Relaxed structures: Nb4Co3

In Nb4Co3, a fraction x of the Co atoms was replaced by Ag. Every composition used one cell of 7 atoms with 3 of these sites, and the atoms and the lattice relaxed.

Nb4Co3 (P6/mmm), relaxed in SOGGA11 (VASP):
{"group": "P6/mmm", "cell": {"a": 4.938, "c": 4.879}, "sites": [["Co", "3g", 0, 0.5, 0.5], ["Nb", "2c", "1/3", "2/3", 0], ["Nb", "2e", 0, 0, 0.2512]]}

Nb4Co2Ag (Cmmm), relaxed in PBEsol (our DFT code):
{"group": "Cmmm", "cell": {"a": 4.994, "b": 8.582, "c": 4.942}, "sites": [["Ag", "2c", 0, 0.5, 0.5], ["Co", "4f", 0.25, 0.25, 0.5], ["Nb", "4i", 0, 0.3276, 0], ["Nb", "4k", 0, 0, 0.244]]}

Nb4Co2Ag (Cmmm), relaxed in SOGGA11 (VASP):
{"group": "Cmmm", "cell": {"a": 5.076, "b": 8.753, "c": 4.961}, "sites": [["Ag", "2c", 0, 0.5, 0.5], ["Co", "4f", 0.25, 0.25, 0.5], ["Nb", "4i", 0, 0.3258, 0], ["Nb", "4k", 0, 0, 0.2419]]}

Nb4Co2Ag (Cmmm), relaxed in r2SCAN+rVV10 (our DFT code):
{"group": "Cmmm", "cell": {"a": 5.02, "b": 8.616, "c": 4.956}, "sites": [["Ag", "2c", 0, 0.5, 0.5], ["Co", "4f", 0.25, 0.25, 0.5], ["Nb", "4i", 0, 0.3272, 0], ["Nb", "4k", 0, 0, 0.244]]}

Nb4Co2Ag (Cmmm), relaxed in HSE06 (our DFT code):
{"group": "Cmmm", "cell": {"a": 5.034, "b": 8.618, "c": 4.944}, "sites": [["Ag", "2c", 0, 0.5, 0.5], ["Co", "4f", 0.25, 0.25, 0.5], ["Nb", "4i", 0, 0.3257, 0], ["Nb", "4k", 0, 0, 0.2445]]}

Nb4Co2Ag (Cmmm), relaxed in LDA (SIESTA):
{"group": "Cmmm", "cell": {"a": 4.958, "b": 8.531, "c": 4.922}, "sites": [["Ag", "2c", 0, 0.5, 0.5], ["Co", "4f", 0.25, 0.25, 0.5], ["Nb", "4i", 0, 0.3274, 0], ["Nb", "4k", 0, 0, 0.2442]]}

Nb4CoAg2 (Cmmm), relaxed in PBEsol (our DFT code):
{"group": "Cmmm", "cell": {"a": 5.145, "b": 8.769, "c": 5.019}, "sites": [["Ag", "4f", 0.25, 0.25, 0.5], ["Co", "2c", 0, 0.5, 0.5], ["Nb", "4i", 0, 0.3415, 0], ["Nb", "4k", 0, 0, 0.2375]]}

Nb4CoAg2 (Cmmm), relaxed in SOGGA11 (VASP):
{"group": "Cmmm", "cell": {"a": 5.275, "b": 8.91, "c": 5.04}, "sites": [["Ag", "4f", 0.25, 0.25, 0.5], ["Co", "2c", 0, 0.5, 0.5], ["Nb", "4i", 0, 0.3499, 0], ["Nb", "4k", 0, 0, 0.2345]]}

Nb4CoAg2 (Cmmm), relaxed in r2SCAN+rVV10 (our DFT code):
{"group": "Cmmm", "cell": {"a": 5.167, "b": 8.817, "c": 5.037}, "sites": [["Ag", "4f", 0.25, 0.25, 0.5], ["Co", "2c", 0, 0.5, 0.5], ["Nb", "4i", 0, 0.3412, 0], ["Nb", "4k", 0, 0, 0.2368]]}

Nb4CoAg2 (Cmmm), relaxed in HSE06 (our DFT code):
{"group": "Cmmm", "cell": {"a": 5.16, "b": 8.857, "c": 5.043}, "sites": [["Ag", "4f", 0.25, 0.25, 0.5], ["Co", "2c", 0, 0.5, 0.5], ["Nb", "4i", 0, 0.3421, 0], ["Nb", "4k", 0, 0, 0.2357]]}

Nb4CoAg2 (Cmmm), relaxed in LDA (SIESTA):
{"group": "Cmmm", "cell": {"a": 5.115, "b": 8.711, "c": 4.996}, "sites": [["Ag", "4f", 0.25, 0.25, 0.5], ["Co", "2c", 0, 0.5, 0.5], ["Nb", "4i", 0, 0.3417, 0], ["Nb", "4k", 0, 0, 0.238]]}

Nb4Ag3 (P6/mmm), relaxed in SOGGA11 (VASP):
{"group": "P6/mmm", "cell": {"a": 5.288, "c": 5.228}, "sites": [["Ag", "3g", 0, 0.5, 0.5], ["Nb", "2c", "1/3", "2/3", 0], ["Nb", "2e", 0, 0, 0.2209]]}

Nb4Ag3 (P6/mmm), relaxed in r2SCAN+rVV10 (our DFT code):
{"group": "P6/mmm", "cell": {"a": 5.227, "c": 5.185}, "sites": [["Ag", "3g", 0, 0.5, 0.5], ["Nb", "2c", "1/3", "2/3", 0], ["Nb", "2e", 0, 0, 0.2269]]}

Nb4Ag3 (P6/mmm), relaxed in HSE06 (our DFT code):
{"group": "P6/mmm", "cell": {"a": 5.234, "c": 5.218}, "sites": [["Ag", "3g", 0, 0.5, 0.5], ["Nb", "2c", "1/3", "2/3", 0], ["Nb", "2e", 0, 0, 0.224]]}
